Monoclinic Pb2Sn3C5 from first principles

This crystal was derived from Pb2Si3C5 (C2; itself made from SiC by substitution) by replacing Si by Sn.

We optimised the atoms and lattice with plane-wave PBE in VASP, keeping the symmetry. We then ran LAK (VASP) on the result. For comparison we relaxed it with the machine-learned potential MACE-MPA-0.

Computing times, on virtual CPUs of a shared server
Method | k-points | One run
PBE (VASP) | 6×6×5 | 4.6 min on 2 CPUs
LAK (VASP) | 6×6×5 | 6.9 min on 2 CPUs
MACE-MPA-0 | n/a | under 1 s on 1 CPU
One run is the wall time to compute the 10-atom cell from scratch, at fixed geometry with those k-points, plus any analysis of its bands, orbitals and charges, which differs between methods.

Spin-orbit coupling is left out of the properties listed below, though the crystal holds Pb. The formation energy's elemental references include diamond-cubic C.

Monoclinic, C2 (No. 5), with a = 11.591 Å, b = 5.189 Å, c = 8.199 Å, β = 134.9°
C 4c (0.3043, 0.310, 0.411), 4c (0.0894, 0.300, 0.787), 2a (0, 0.779, 0)
Sn 4c (0.1024, 0.550, 0.304), 2b (0, 0.050, 1/2)
Pb 4c (0.2004, 0.050, 0.102)

Sn has 4 C at 2.20 to 2.21 Å; Pb has 4 C at 2.31 to 2.32 Å.

Property | PBE | MACE-MPA-0 | LAK
Band gap (eV) | 0.00 | n/a | 0.21
Formation energy (eV/atom) | 1.021 | 1.018 | n/a
Volume per atom (Å³) | 17.45 | 17.09 | n/a
Bulk modulus (GPa) | n/a | 81 | n/a

It has no band gap in PBE.

At 0 K, MACE-MPA-0 finds no imaginary vibration in a supercell of 80 atoms. In PBE it is unstable against its elements.